Computed properties of Hg2GeSiSb4 (I-4)

Hg2GeSiSb4 was derived from Hg2GeSiAs4 (I-4) by replacing As by Sb.

Structure relaxed by r2SCAN in our DFT code. Relaxed separately: PBEsol (our DFT code), r2SCAN+rVV10+SOC (our DFT code) and the machine-learned potential MACE-MPA-0.

Computing times, on virtual CPUs of a shared AMD EPYC server
Method | k-points | One run
r2SCAN (our DFT code) | 8×8×8 | 3.8 min on 1 CPU
PBEsol (our DFT code) | 8×8×8 | 2.1 min on 1 CPU
mBEEF (VASP) | 8×8×8 | not given
r2SCAN+rVV10+SOC (our DFT code) | 8×8×8 | 97 s on 6 CPUs
HSE06 (our DFT code) | 8×8×8 | 81 s on 16 CPUs
r2SCAN0 (our DFT code) | 3×3×3 | 60 s on 2 CPUs
MACE-MPA-0 | n/a | under 1 s on 1 CPU
One run is the wall time to compute the 8-atom cell from scratch, at fixed geometry with those k-points, plus any analysis of its bands, orbitals and charges, which differs between methods. Semilocal runs correct the energies, forces and stresses of r2SCAN0 (our DFT code) for a coarse k-mesh, and a single run's time leaves them out.

The crystal is tetragonal (I-4). Its primitive cell in extended XYZ format, in Å:
8
Lattice="6.1312 -3.1759 3.1759 6.1312 3.1759 -3.1759 -6.1312 3.1759 3.1759" pbc="T T T"
Si 3.066 0 3.176
Ge 6.131 0 0
Sb 7.69 1.618 -1.446
Sb -1.558 1.73 1.558
Sb 1.558 1.558 4.621
Sb 4.573 1.446 1.618
Hg 0 0 0
Hg 3.066 3.176 0

Si has 4 Sb at 2.61 Å; Hg has 4 Sb at 2.80 to 2.81 Å; Ge has 4 Sb at 2.67 Å.

At 0 K, r2SCAN finds no imaginary vibration at the zone centre. In r2SCAN it is unstable against its elements.

Property | r2SCAN | PBEsol | r2SCAN+rVV10+SOC | MACE-MPA-0
Formation energy (eV/atom) | 0.090 | 0.113 | 0.090 | 0.121
Volume per atom (Å³) | 30.92 | 30.42 | 30.23 | 32.32
Bulk modulus (GPa) | n/a | 50 | n/a | 38
Shear modulus (GPa) | n/a | 22 | n/a | 12
Debye temperature from elasticity (K) | n/a | 192 | n/a | 144
Highest TO phonon at Γ (cm⁻¹) | 317 | 313 | n/a | 268

It has no band gap in r2SCAN.